Relaxed structures: PtNiGa

In PtNiGa, every Ni atom was replaced by Ti, Cu or Au. Each began in the structure of PtNiGa, and the atoms and the lattice relaxed within its symmetry.

PtNiGa (P63/mmc), relaxed in PBEsol:
{"group": "P6_3/mmc", "cell": {"a": 4.092, "c": 5.382}, "sites": [["Ga", "2d", "1/3", "2/3", 0.75], ["Ni", "2c", "1/3", "2/3", 0.25], ["Pt", "2a", 0, 0, 0]]}

PtTiGa (P63/mmc), unstable to distortion according to a learned potential, relaxed in r2SCAN:
{"group": "P6_3/mmc", "cell": {"a": 4.465, "c": 5.33}, "sites": [["Ga", "2d", "1/3", "2/3", 0.75], ["Pt", "2a", 0, 0, 0], ["Ti", "2c", "1/3", "2/3", 0.25]]}

PtTiGa (P63/mmc), unstable to distortion according to a learned potential, relaxed in PBEsol:
{"group": "P6_3/mmc", "cell": {"a": 4.437, "c": 5.305}, "sites": [["Ga", "2d", "1/3", "2/3", 0.75], ["Pt", "2a", 0, 0, 0], ["Ti", "2c", "1/3", "2/3", 0.25]]}

PtCuGa (P63/mmc), unstable to distortion according to a learned potential, relaxed in PBEsol:
{"group": "P6_3/mmc", "cell": {"a": 4.155, "c": 5.413}, "sites": [["Cu", "2c", "1/3", "2/3", 0.25], ["Ga", "2d", "1/3", "2/3", 0.75], ["Pt", "2a", 0, 0, 0]]}

PtAuGa (P63/mmc), unstable to distortion according to a learned potential, relaxed in PBEsol:
{"group": "P6_3/mmc", "cell": {"a": 4.391, "c": 5.584}, "sites": [["Au", "2c", "1/3", "2/3", 0.25], ["Ga", "2d", "1/3", "2/3", 0.75], ["Pt", "2a", 0, 0, 0]]}

PtAuGa (P63/mmc), held on the lattice of PtNiGa, relaxed in r2SCAN:
{"group": "P6_3/mmc", "cell": {"a": 4.1, "c": 5.416}, "sites": [["Au", "2c", "1/3", "2/3", 0.25], ["Ga", "2d", "1/3", "2/3", 0.75], ["Pt", "2a", 0, 0, 0]]}

PtAuGa (P63/mmc), held on the lattice of PtNiGa, relaxed in PBEsol:
{"group": "P6_3/mmc", "cell": {"a": 4.092, "c": 5.382}, "sites": [["Au", "2c", "1/3", "2/3", 0.25], ["Ga", "2d", "1/3", "2/3", 0.75], ["Pt", "2a", 0, 0, 0]]}
